Relaxed structures: WSe2

Biaxial strain was applied to WSe2 in the (0001) plane. Positive strain is tensile. The atoms and the rest of the lattice relaxed, so that the only stress is the imposed one.

WSe2 (P63/mmc), -1.2% biaxial strain in the (0001) plane, relaxed in PBE+D3(BJ) (VASP):
{"group": "P6_3/mmc", "cell": {"a": 3.241, "c": 12.851}, "sites": [["Se", "4f", "1/3", "2/3", 0.6176], ["W", "2c", "1/3", "2/3", 0.25]]}

WSe2 (P63/mmc), +2.4% biaxial strain in the (0001) plane, other dimensions held, relaxed in PBE+D3(BJ) (VASP):
{"group": "P6_3/mmc", "cell": {"a": 3.359, "c": 12.79}, "sites": [["Se", "4f", "1/3", "2/3", 0.6203], ["W", "2c", "1/3", "2/3", 0.25]]}
